ZnCo (Pm-3m)

ZnCo was built from FeRh (Pm-3m) by replacing Fe by Zn, then replacing Rh by Co.

Method
We optimised the atoms and lattice with plane-wave PBEsol in VASP, keeping the symmetry. For comparison we relaxed it with the machine-learned potential PET-OMat-S, r2SCAN (GPAW) and LDA (GPAW).

Computing times, on virtual CPUs of a shared Intel Xeon server
Method | k-points | One run
PBEsol (VASP) | 12×12×12 | not given
LDA (GPAW) | 12×12×12 | 46 s on 2 CPUs
r2SCAN (GPAW) | 12×12×12 | 2.4 min on 2 CPUs
PET-OMat-S | n/a | under 1 s on 1 CPU
One run is the wall time to compute the 2-atom cell from scratch, at fixed geometry with those k-points, plus any analysis of its bands, orbitals and charges, which differs between methods.

The density of states is a broadened average over interpolated bands, and can be 20% or more from the value at the Fermi level itself. Bulk ZnCo was computed with parallel spins. At its relaxed geometry under PBEsol, the lower of two antiparallel starts ends about 20 meV per magnetic atom higher, and no other order was tried.

Properties
Property | Method and value
Formation energy (eV/atom) | PBEsol gives 0.019, PET-OMat-S gives 0.035, LDA gives −0.031
Spin moment per atom (μB) | PBEsol gives 0.31, r2SCAN gives 0.58, LDA gives 0.28
Volume per atom (Å³) | PBEsol gives 11.37, PET-OMat-S gives 11.95, r2SCAN gives 11.74, LDA gives 10.95
Bulk modulus (GPa) | PBEsol gives 183, PET-OMat-S gives 152
Density of states at E_F (states/eV per atom) | PBEsol gives 1.45, r2SCAN gives 1.54, LDA gives 1.44
Shear modulus (GPa) | PBEsol gives 69, PET-OMat-S gives 56

It has no band gap in PBEsol, and the states at the Fermi level are mainly Co d. Local-orbital LDA in the program SIESTA disagrees on the shear modulus, giving 92 GPa.

Stability
At 0 K, PBEsol finds no imaginary vibration at the zone centre.

Structure
data_ZnCo
_symmetry_space_group_name_H-M 'Pm-3m'
_symmetry_Int_Tables_number 221
_cell_length_a 2.833
_cell_length_b 2.833
_cell_length_c 2.833
_cell_angle_alpha 90
_cell_angle_beta 90
_cell_angle_gamma 90
loop_
_atom_site_label
_atom_site_fract_x
_atom_site_fract_y
_atom_site_fract_z
Zn1 0 0 0
Co1 0.5 0.5 0.5